Relaxed structures: ScNbO4

In ScNbO4, one Nb atom in 4 was replaced by Ga or Y. All runs used one cell of 24 atoms, in which the atoms and the lattice relaxed.

Ga substituting for Nb in ScNbO4 (P2/c), 1 in 4, spin-polarized, relaxed in r2SCAN (VASP):
24
Lattice="-4.7254 0 -5.121 4.8762 0 -5.116 -4.8008 -5.6932 -0.0025" pbc="T T T"
Sc 0.132 -1.045 -8.957
Nb -2.218 -3.85 -8.928
O -5.843 -5.006 -8.182
O -1.251 -2.233 -8.031
O -3.366 -3.429 -7.372
O 1.191 -0.651 -7.152
Sc -4.721 -4.615 -6.451
Ga -2.306 -2.042 -6.399
O -1.066 -0.668 -5.638
O 3.798 -0.651 -5.642
O -6.069 -3.437 -5.448
O -1.246 -3.429 -5.427
O -3.362 -2.233 -4.768
O 1.41 -2.234 -4.825
O -3.615 -5.063 -4.634
O -8.371 -5.006 -4.622
Nb -2.394 -3.85 -3.871
Sc 0.057 -1.069 -3.839
O -5.874 -5.063 -3.048
O -1.296 -2.234 -2.852
O -3.42 -3.437 -2.235
O 1.179 -0.668 -2.04
Nb -2.382 -1.794 -1.281
Sc -4.768 -4.615 -1.232

Ga substituting for Nb in ScNbO4 (P2/c), 1 in 4, spin-polarized, relaxed in PBEsol (VASP):
24
Lattice="-4.7157 0 -5.0811 4.8896 0 -5.0978 -4.8026 -5.6442 0.0083" pbc="T T T"
Nb -2.257 -3.835 -8.857
Sc 0.152 -1.035 -8.907
O -5.792 -4.979 -8.114
O -1.25 -2.198 -7.996
O -3.349 -3.409 -7.305
O 1.237 -0.639 -7.138
Sc -4.728 -4.62 -6.357
Ga -2.293 -1.9 -6.358
O -1.023 -0.649 -5.572
O 3.783 -0.639 -5.594
O -6.057 -3.403 -5.384
O -1.236 -3.409 -5.411
O 1.425 -2.232 -4.792
O -3.335 -2.198 -4.719
O -8.399 -4.979 -4.585
O -3.593 -5.013 -4.605
Nb -2.328 -3.835 -3.858
Sc 0.065 -1.049 -3.817
O -5.882 -5.013 -3.012
O -1.294 -2.232 -2.842
O -3.417 -3.403 -2.234
O 1.154 -0.649 -2.062
Sc -4.747 -4.62 -1.26
Nb -2.38 -1.795 -1.268

Y substituting for Nb in ScNbO4 (P2/c), 1 in 4, spin-polarized, relaxed in r2SCAN (VASP):
24
Lattice="-4.8315 0 -5.2187 4.964 0 -5.194 -4.8977 -5.7505 -0.0124" pbc="T T T"
Nb -2.389 -3.94 -9.139
Sc 0.116 -0.984 -9.111
O -1.201 -2.354 -8.359
O -5.963 -5.131 -8.239
O -3.466 -3.544 -7.611
O 1.248 -0.694 -7.307
Sc -4.788 -4.741 -6.483
Y -2.366 -1.801 -6.514
O 3.816 -0.694 -5.697
O -6.243 -3.5 -5.648
O -0.922 -0.509 -5.59
O -1.266 -3.544 -5.418
O 1.486 -2.235 -4.862
O -8.565 -5.131 -4.814
O -3.613 -5.042 -4.716
O -3.532 -2.354 -4.669
Nb -2.343 -3.94 -3.889
Sc 0.05 -1.019 -3.905
O -6.083 -5.042 -3.118
O -1.386 -2.235 -2.947
O -3.453 -3.5 -2.187
O 1.022 -0.509 -2.219
Sc -4.908 -4.741 -1.351
Nb -2.432 -1.82 -1.308

Y substituting for Nb in ScNbO4 (P2/c), 1 in 4, spin-polarized, relaxed in PBEsol (VASP):
24
Lattice="-4.8413 0 -5.1889 4.951 0 -5.143 -4.8962 -5.6971 -0.023" pbc="T T T"
Nb -2.391 -3.905 -9.07
Sc 0.096 -0.998 -9.04
O -1.23 -2.338 -8.293
O -5.979 -5.085 -8.183
O -3.487 -3.496 -7.555
O 1.221 -0.681 -7.249
Y -2.38 -1.772 -6.469
Sc -4.806 -4.678 -6.449
O -6.254 -3.459 -5.606
O 3.812 -0.681 -5.643
O -0.938 -0.49 -5.539
O -1.272 -3.496 -5.383
O -8.572 -5.085 -4.801
O 1.462 -2.227 -4.831
O -3.619 -5.024 -4.705
O -3.529 -2.338 -4.645
Nb -2.368 -3.905 -3.868
Sc 0.041 -1.027 -3.874
O -6.091 -5.024 -3.09
O -1.38 -2.227 -2.918
O -3.456 -3.459 -2.189
O 1.02 -0.49 -2.21
Sc -4.904 -4.678 -1.346
Nb -2.434 -1.801 -1.303
